Relaxed structures: GaSbSe2Te

Sheets with different numbers of (0001) layers were taken from layered GaSbSe2Te, stacked as in the bulk. Indices refer to the conventional cell of the ordered crystal (R3m). Each sheet stands free in vacuum, and its atoms and in-plane lattice relaxed.

A sheet of GaSbSe2Te (R3m), 1 layer, relaxed in PBE+D3(BJ) (GPAW):
5
Lattice="3.9397 0 0 -1.9699 3.4119 0 0 0 19.7164" pbc="T T F"
Se 0 2.275 6.474
Sb 1.97 1.137 8.057
Te 0 0 10.158
Ga 0 2.275 12.04
Se 1.97 1.137 13.243

A sheet of GaSbSe2Te (R3m), 2 layers, relaxed in PBE+D3(BJ) (GPAW):
10
Lattice="3.9468 0 0 -1.9734 3.418 0 0 0 29.0051" pbc="T T F"
Se 0 2.279 6.44
Sb 1.973 1.139 8.019
Te 0 0 10.12
Ga 0 2.279 11.987
Se 1.973 1.139 13.194
Se 0 0 15.811
Sb 0 2.279 17.396
Te 1.973 1.139 19.481
Ga 0 0 21.37
Se 0 2.279 22.569

A sheet of GaSbSe2Te (R3m), 3 layers, relaxed in PBE+D3(BJ) (GPAW):
15
Lattice="3.952 0 0 -1.976 3.4225 0 0 0 38.2938" pbc="T T F"
Se 0 2.282 6.418
Sb 1.976 1.141 7.992
Te 0 0 10.092
Ga 0 2.282 11.954
Se 1.976 1.141 13.161
Se 0 0 15.782
Sb 0 2.282 17.36
Te 1.976 1.141 19.454
Ga 0 0 21.314
Se 0 2.282 22.521
Se 1.976 1.141 25.133
Sb 0 0 26.713
Te 0 2.282 28.799
Ga 1.976 1.141 30.679
Se 0 0 31.877
